Relaxed structures from a DFT study of Sc on Hf's site in HfS2 (P-3m1)

They can include metastable forms and reference structures, such as a clean host or a free molecule. Learned potentials proposed many of the starting structures, and made any amorphous part.

A periodic cell (Hf17S36Sc, charge -1), relaxed in r2SCAN+rVV10:
54
Lattice="10.8913 0 0 5.4457 9.4321 0 0 0 11.7602" pbc="T T T"
Sc 0.005 0 0.002
Hf 3.609 0.003 0.001
Hf 9.092 3.124 0.001
Hf 3.653 6.307 0.002
Hf 10.903 6.291 0.026
S 3.644 2.105 1.431
S 7.255 2.102 1.43
S 10.897 2.135 1.427
S 5.451 5.231 1.43
S 9.079 5.238 1.425
S 12.713 5.235 1.427
S 7.3 8.367 1.43
S 10.893 8.386 1.427
S 14.492 8.366 1.429
S 1.816 1.049 4.453
S 5.446 1.048 4.453
S 9.078 1.049 4.453
S 3.631 4.193 4.453
S 7.263 4.193 4.453
S 10.892 4.193 4.453
S 5.447 7.337 4.452
S 9.077 7.337 4.452
S 12.707 7.337 4.453
Hf 0.001 0 5.88
Hf 3.63 -0.001 5.88
Hf 7.263 0 5.88
Hf 1.815 3.143 5.881
Hf 5.447 3.144 5.881
Hf 9.077 3.144 5.881
Hf 3.631 6.29 5.88
Hf 7.262 6.29 5.88
Hf 10.892 6.288 5.879
S 3.631 2.095 7.307
S 7.261 2.095 7.308
S 10.892 2.095 7.308
S 5.447 5.24 7.306
S 9.076 5.24 7.308
S 12.707 5.24 7.307
S 7.261 8.384 7.308
S 10.892 8.384 7.307
S 14.523 8.384 7.308
S 5.451 1.047 10.332
S 1.852 1.067 10.329
S 9.048 1.066 10.332
S 3.631 4.197 10.332
S 7.27 4.194 10.333
S 10.895 4.202 10.33
S 5.448 7.298 10.332
S 9.091 7.332 10.329
S 12.703 7.329 10.331
Hf 5.451 3.141 11.735
Hf 1.807 3.123 11.757
Hf 7.258 6.31 11.757
Hf 12.738 9.43 11.757

A periodic cell (Hf17S36Sc, charge +1), relaxed in r2SCAN+rVV10:
54
Lattice="10.8913 0 0 5.4457 9.4321 0 0 0 11.7602" pbc="T T T"
Hf 3.661 6.332 0.006
Hf 5.514 3.119 0.059
Hf 7.293 6.268 0.066
Hf 9.094 9.42 0.256
S 11.268 1.881 0.916
S 7.405 2.101 1.373
S 9.135 5.103 1.363
S 3.675 2.211 1.49
S 5.453 5.231 1.453
S 12.691 5.35 1.498
S 7.229 8.286 1.491
S 14.38 8.329 1.483
S 10.906 8.382 1.502
S 1.816 1.048 4.44
S 5.447 1.052 4.444
S 9.085 1.053 4.434
S 7.262 4.194 4.45
S 10.893 4.184 4.437
S 5.451 7.336 4.449
S 9.073 7.334 4.448
S 12.709 7.336 4.447
S 3.633 4.191 4.451
Hf 0 -0.001 5.878
Hf 7.264 0.001 5.876
Hf 1.817 3.142 5.88
Hf 5.448 3.143 5.882
Hf 9.073 3.143 5.883
Hf 3.635 6.29 5.879
Hf 7.261 6.29 5.885
Hf 10.893 6.288 5.877
Hf 9.081 9.431 5.877
S 3.626 2.091 7.325
S 7.262 2.091 7.314
S 10.894 2.094 7.319
S 5.446 5.238 7.314
S 9.081 5.24 7.315
S 12.708 5.239 7.308
S 7.262 8.393 7.324
S 10.896 8.385 7.31
S 14.522 8.385 7.309
S 9.013 0.967 10.25
S 3.757 4.216 10.266
S 7.257 4.191 10.26
S 10.973 4.29 10.277
S 5.466 7.159 10.274
S 12.705 7.322 10.306
S 5.313 1.033 10.389
S 9.039 7.46 10.389
S 1.459 1.267 10.828
Hf 9.057 3.136 11.502
Hf 7.244 0.004 11.682
Hf 12.916 3.512 11.745
Hf 10.847 6.337 11.713
Sc 5.26 9.085 11.758

A periodic cell (Hf35S72Sc, charge -1), relaxed in r2SCAN+rVV10:
108
Lattice="10.8913 -6.2881 -5.8801 0 12.5762 -5.8801 10.8913 6.2881 5.8801" pbc="T T T"
S 10.89 -2.087 -7.32
S 9.081 1.049 -7.313
S 12.711 1.049 -7.314
S 7.265 4.193 -7.313
S 10.895 4.193 -7.316
S 14.525 4.193 -7.313
S 5.451 7.337 -7.314
S 9.08 7.335 -7.317
S 12.709 7.336 -7.316
S 16.34 7.335 -7.313
S 3.641 10.472 -7.318
S 7.266 10.48 -7.314
S 10.895 10.478 -7.313
S 14.526 10.478 -7.313
S 18.145 10.479 -7.322
Hf 9.098 -3.181 -5.881
Hf 7.269 -0.008 -5.881
Hf 10.896 -0.011 -5.876
Hf 5.449 3.145 -5.88
Hf 9.081 3.142 -5.882
Hf 12.709 3.141 -5.882
Hf 3.631 6.297 -5.88
Hf 7.262 6.292 -5.882
Hf 10.894 6.288 -5.885
Hf 14.526 6.291 -5.882
Hf 5.442 9.438 -5.875
Hf 9.076 9.431 -5.882
Hf 12.714 9.433 -5.881
Hf 16.352 9.437 -5.876
Hf 1.8 9.461 -5.881
Hf 19.985 9.468 -5.88
S 9.075 -1.043 -4.453
S 16.336 5.238 -4.45
S 3.64 8.376 -4.451
S 16.334 11.529 -4.452
S 10.895 -4.15 -4.439
S 12.716 -1.037 -4.449
S 7.265 2.102 -4.449
S 10.895 2.098 -4.448
S 14.525 2.101 -4.449
S 5.455 5.239 -4.448
S 9.08 5.242 -4.449
S 12.708 5.241 -4.45
S 7.266 8.383 -4.446
S 10.895 8.382 -4.45
S 14.525 8.383 -4.448
S 18.15 8.374 -4.449
S 1.854 11.507 -4.445
S 5.462 11.527 -4.449
S 9.082 11.523 -4.449
S 12.705 11.526 -4.45
S 19.937 11.509 -4.438
S 5.461 1.05 -1.431
S 16.333 1.046 -1.429
S 1.857 1.07 -1.438
S 9.082 1.053 -1.432
S 12.706 1.051 -1.431
S 19.935 1.068 -1.446
S 3.639 4.2 -1.43
S 7.268 4.194 -1.435
S 10.894 4.194 -1.432
S 14.524 4.193 -1.433
S 18.152 4.201 -1.43
S 5.455 7.336 -1.432
S 9.081 7.335 -1.432
S 12.707 7.334 -1.431
S 16.336 7.339 -1.432
S 7.265 10.475 -1.432
S 10.895 10.477 -1.433
S 14.523 10.475 -1.431
S 9.076 13.618 -1.429
S 12.717 13.613 -1.432
S 10.894 16.726 -1.439
Sc 0.001 0.003 -0.002
Hf 3.6 -0.002 -0.001
Hf 7.255 0.001 0
Hf 10.893 0 -0.001
Hf 14.535 -0.001 0
Hf 18.199 0 -0.001
Hf 1.796 3.115 -0.001
Hf 5.443 3.14 -0.006
Hf 9.076 3.145 0.001
Hf 12.712 3.145 0.001
Hf 16.351 3.138 -0.005
Hf 3.63 6.28 0
Hf 7.264 6.285 0.001
Hf 10.893 6.288 0.005
Hf 14.527 6.286 0.001
Hf 5.45 9.431 -0.001
Hf 9.081 9.434 0.001
Hf 12.708 9.434 0.001
Hf 7.271 12.584 0
Hf 10.897 12.586 -0.005
S 3.641 2.102 1.433
S 7.266 2.098 1.434
S 10.894 2.098 1.431
S 14.524 2.098 1.432
S 18.148 2.099 1.439
S 5.452 5.241 1.433
S 9.081 5.24 1.437
S 12.709 5.241 1.435
S 16.339 5.24 1.433
S 7.265 8.383 1.432
S 10.894 8.383 1.436
S 14.525 8.384 1.432
S 9.083 11.526 1.433
S 12.712 11.526 1.433
S 10.889 14.665 1.436

A periodic cell (Hf17S36Sc, charge -1), relaxed in HSE06:
54
Lattice="10.8913 0 0 5.4457 9.4321 0 0 0 11.7602" pbc="T T T"
Sc 0.004 0.002 0.001
Hf 7.302 0 -0.001
Hf 9.097 3.12 0
Hf 3.655 6.316 0.002
Hf 10.897 6.291 0.025
Hf 9.048 9.429 0
S 3.642 2.098 1.431
S 7.258 2.102 1.434
S 10.897 2.123 1.434
S 5.451 5.232 1.434
S 9.073 5.236 1.429
S 12.714 5.236 1.428
S 7.288 8.371 1.433
S 10.897 8.393 1.427
S 14.505 8.374 1.437
S 1.816 1.049 4.45
S 5.448 1.049 4.448
S 9.076 1.049 4.449
S 3.631 4.192 4.448
S 7.262 4.191 4.449
S 5.446 7.337 4.45
S 10.893 4.192 4.451
S 9.077 7.337 4.453
S 12.708 7.336 4.45
Hf 0 0.001 5.88
Hf 3.632 0.003 5.88
Hf 7.262 0.001 5.88
Hf 1.817 3.144 5.881
Hf 5.445 3.144 5.88
Hf 9.077 3.143 5.88
Hf 3.632 6.287 5.88
Hf 7.26 6.286 5.88
Hf 10.894 6.288 5.881
S 3.632 2.098 7.311
S 7.26 2.096 7.31
S 10.893 2.097 7.311
S 5.445 5.238 7.311
S 9.076 5.24 7.311
S 12.709 5.239 7.312
S 7.262 8.384 7.309
S 10.892 8.385 7.311
S 14.522 8.383 7.31
S 5.452 1.04 10.333
S 1.843 1.06 10.326
S 9.059 1.061 10.325
S 3.631 4.199 10.333
S 7.271 4.195 10.331
S 10.895 4.203 10.325
S 5.45 7.311 10.327
S 9.086 7.331 10.324
S 12.702 7.333 10.328
Hf 5.451 3.141 11.736
Hf 1.803 3.118 11.757
Hf 7.254 6.313 11.758

A periodic cell (Hf17S36Sc, net moment 1 μB), relaxed in HSE06:
54
Lattice="10.8913 0 0 5.4457 9.4321 0 0 0 11.7602" pbc="T T T"
Sc 0.005 0.001 0.001
Hf 7.293 0.002 0
Hf 9.091 3.127 0.001
Hf 3.651 6.309 0.003
Hf 10.895 6.291 0.024
S 3.641 2.097 1.43
S 7.257 2.103 1.436
S 10.895 2.125 1.43
S 5.451 5.233 1.435
S 9.074 5.238 1.435
S 12.711 5.237 1.432
S 7.289 8.37 1.43
S 10.896 8.391 1.433
S 14.504 8.375 1.433
S 1.816 1.048 4.446
S 5.447 1.049 4.445
S 9.077 1.048 4.445
S 3.632 4.191 4.446
S 7.261 4.19 4.446
S 10.893 4.192 4.447
S 5.446 7.337 4.446
S 9.076 7.337 4.447
S 12.709 7.336 4.445
Hf 0 0.001 5.88
Hf 3.632 0.002 5.88
Hf 7.262 0.001 5.88
Hf 1.816 3.143 5.881
Hf 5.447 3.144 5.881
Hf 9.076 3.143 5.88
Hf 3.632 6.288 5.88
Hf 7.261 6.286 5.88
Hf 10.892 6.289 5.88
S 3.631 2.098 7.316
S 7.261 2.096 7.315
S 10.892 2.097 7.315
S 5.445 5.239 7.315
S 9.077 5.24 7.313
S 12.707 5.241 7.314
S 7.261 8.385 7.313
S 10.893 8.385 7.314
S 14.522 8.384 7.314
S 5.453 1.041 10.328
S 1.845 1.058 10.329
S 9.058 1.062 10.328
S 3.634 4.197 10.329
S 7.27 4.193 10.325
S 10.895 4.201 10.324
S 5.452 7.309 10.331
S 9.087 7.329 10.322
S 12.703 7.334 10.329
Hf 5.453 3.141 11.737
Hf 1.807 3.124 11.757
Hf 7.259 6.306 11.757
Hf 9.057 9.428 11.759

A periodic cell (Hf17S36Sc, charge +1), relaxed in HSE06:
54
Lattice="10.8913 0 0 5.4457 9.4321 0 0 0 11.7602" pbc="T T T"
Hf 3.661 6.335 0.006
Sc 5.257 9.077 0.002
Hf 5.516 3.119 0.058
Hf 7.295 6.269 0.066
Hf 9.091 9.423 0.266
S 11.273 1.868 0.91
S 7.41 2.101 1.369
S 9.137 5.096 1.357
S 5.453 5.231 1.449
S 3.667 2.218 1.487
S 12.691 5.354 1.498
S 7.217 8.292 1.486
S 14.383 8.331 1.479
S 10.911 8.379 1.505
S 1.814 1.048 4.44
S 5.447 1.052 4.444
S 9.085 1.053 4.434
S 10.892 4.182 4.439
S 5.452 7.337 4.449
S 9.073 7.336 4.448
S 12.71 7.337 4.447
S 3.634 4.19 4.452
S 7.262 4.192 4.453
Hf -0.001 0 5.878
Hf 3.634 0.001 5.877
Hf 7.266 0.005 5.874
Hf 1.817 3.142 5.88
Hf 5.45 3.142 5.884
Hf 9.075 3.14 5.883
Hf 3.636 6.29 5.879
Hf 7.261 6.289 5.886
Hf 10.892 6.286 5.875
S 3.628 2.093 7.323
S 7.264 2.093 7.316
S 10.895 2.094 7.319
S 5.447 5.237 7.315
S 9.081 5.238 7.313
S 12.708 5.24 7.307
S 7.262 8.393 7.32
S 10.897 8.385 7.305
S 14.521 8.386 7.308
S 9.025 0.953 10.26
S 3.762 4.221 10.264
S 7.25 4.196 10.259
S 10.978 4.287 10.277
S 5.468 7.166 10.28
S 12.704 7.32 10.307
S 5.306 1.032 10.394
S 9.037 7.468 10.394
S 1.445 1.263 10.835
Hf 9.059 3.132 11.492
Hf 7.24 0.003 11.684
Hf 12.919 3.519 11.743
Hf 10.844 6.339 11.714

A periodic cell (Hf17S36Sc, charge -1), relaxed in DD-RSH-CAM:
54
Lattice="10.8913 0 0 5.4457 9.4321 0 0 0 11.7602" pbc="T T T"
Sc 0.004 0.001 0.002
Hf 7.303 0 -0.001
Hf 9.098 3.12 0
Hf 3.655 6.317 0.003
Hf 10.896 6.29 0.025
Hf 9.047 9.428 0
S 3.642 2.099 1.434
S 7.259 2.102 1.438
S 10.897 2.12 1.438
S 5.452 5.232 1.438
S 9.073 5.236 1.434
S 12.715 5.235 1.432
S 7.285 8.372 1.437
S 10.897 8.393 1.432
S 14.508 8.377 1.442
S 1.816 1.049 4.446
S 5.448 1.05 4.444
S 9.076 1.049 4.444
S 3.63 4.192 4.444
S 7.262 4.191 4.443
S 10.892 4.192 4.446
S 5.446 7.337 4.445
S 9.077 7.336 4.448
S 12.707 7.336 4.446
Hf 3.632 0.002 5.88
Hf 7.262 0 5.88
Hf 10.891 0.001 5.88
Hf 1.816 3.145 5.881
Hf 5.446 3.145 5.879
Hf 9.077 3.144 5.88
Hf 3.632 6.287 5.88
Hf 7.261 6.286 5.88
Hf 10.893 6.287 5.881
S 3.632 2.098 7.315
S 7.26 2.097 7.314
S 10.892 2.097 7.316
S 5.446 5.239 7.316
S 9.077 5.24 7.316
S 12.709 5.24 7.317
S 7.262 8.383 7.313
S 10.892 8.384 7.315
S 14.522 8.383 7.315
S 5.452 1.04 10.329
S 1.839 1.055 10.322
S 9.062 1.06 10.322
S 3.631 4.201 10.329
S 7.272 4.196 10.326
S 10.895 4.203 10.319
S 5.45 7.315 10.323
S 9.086 7.33 10.32
S 12.701 7.332 10.324
Hf 5.452 3.142 11.736
Hf 1.802 3.117 11.756
Hf 7.254 6.313 11.758

A periodic cell (Hf17S36Sc, net moment 1 μB), relaxed in DD-RSH-CAM:
54
Lattice="10.8913 0 0 5.4457 9.4321 0 0 0 11.7602" pbc="T T T"
Sc 0.004 0.001 0.002
Hf 7.294 0.002 0.001
Hf 9.092 3.127 0.001
Hf 3.651 6.311 0.004
Hf 10.894 6.29 0.025
S 3.641 2.097 1.433
S 7.258 2.104 1.44
S 10.896 2.122 1.433
S 5.452 5.234 1.439
S 9.073 5.238 1.441
S 12.711 5.236 1.436
S 7.286 8.371 1.435
S 10.896 8.392 1.437
S 14.507 8.378 1.438
S 1.816 1.048 4.442
S 5.447 1.049 4.441
S 9.076 1.048 4.441
S 3.632 4.191 4.441
S 7.261 4.19 4.44
S 10.893 4.192 4.442
S 5.446 7.336 4.441
S 9.076 7.336 4.442
S 12.709 7.336 4.441
Hf 0 0.001 5.88
Hf 3.632 0.001 5.88
Hf 7.261 0.001 5.88
Hf 1.816 3.144 5.881
Hf 5.447 3.144 5.881
Hf 9.076 3.144 5.88
Hf 3.632 6.287 5.88
Hf 7.261 6.285 5.88
Hf 10.892 6.288 5.88
S 3.631 2.098 7.32
S 7.262 2.097 7.32
S 10.892 2.098 7.32
S 5.445 5.239 7.32
S 9.078 5.241 7.319
S 12.707 5.241 7.319
S 7.261 8.384 7.317
S 10.893 8.385 7.319
S 14.522 8.384 7.319
S 5.453 1.041 10.323
S 1.84 1.054 10.325
S 9.061 1.061 10.324
S 3.635 4.199 10.324
S 7.271 4.194 10.319
S 10.894 4.201 10.319
S 5.452 7.313 10.328
S 9.087 7.328 10.318
S 12.702 7.334 10.325
Hf 5.454 3.142 11.737
Hf 1.807 3.124 11.755
Hf 7.259 6.306 11.757
Hf 9.056 9.427 11.759

A periodic cell (Hf17S36Sc, charge +1), relaxed in DD-RSH-CAM:
54
Lattice="10.8913 0 0 5.4457 9.4321 0 0 0 11.7602" pbc="T T T"
Hf 3.661 6.335 0.006
Sc 5.257 9.077 0.001
Hf 5.516 3.118 0.059
Hf 7.295 6.27 0.066
Hf 9.089 9.426 0.273
S 11.273 1.864 0.908
S 7.415 2.101 1.37
S 9.138 5.093 1.356
S 3.665 2.222 1.493
S 5.454 5.232 1.452
S 12.69 5.354 1.5
S 7.21 8.294 1.49
S 14.384 8.332 1.481
S 10.912 8.379 1.51
S 1.814 1.048 4.437
S 5.447 1.052 4.441
S 9.085 1.052 4.43
S 3.634 4.19 4.449
S 10.893 4.182 4.437
S 5.452 7.337 4.445
S 9.072 7.337 4.446
S 12.71 7.337 4.443
S 7.262 4.192 4.451
Hf -0.001 0 5.878
Hf 3.634 0.003 5.877
Hf 7.266 0.004 5.874
Hf 1.819 3.141 5.88
Hf 5.449 3.142 5.885
Hf 9.075 3.139 5.883
Hf 3.636 6.291 5.879
Hf 7.26 6.29 5.886
Hf 10.893 6.288 5.874
S 3.628 2.093 7.328
S 7.264 2.092 7.319
S 10.896 2.093 7.322
S 5.447 5.237 7.318
S 9.081 5.238 7.314
S 12.709 5.24 7.31
S 7.262 8.395 7.323
S 10.897 8.386 7.307
S 14.521 8.386 7.312
S 9.029 0.946 10.256
S 3.764 4.22 10.261
S 7.248 4.196 10.257
S 10.981 4.288 10.272
S 5.468 7.167 10.277
S 12.705 7.319 10.304
S 5.303 1.031 10.394
S 9.036 7.473 10.394
S 1.441 1.26 10.837
Hf 9.062 3.13 11.486
Hf 7.24 0.003 11.684
Hf 12.919 3.519 11.742
Hf 10.844 6.34 11.714
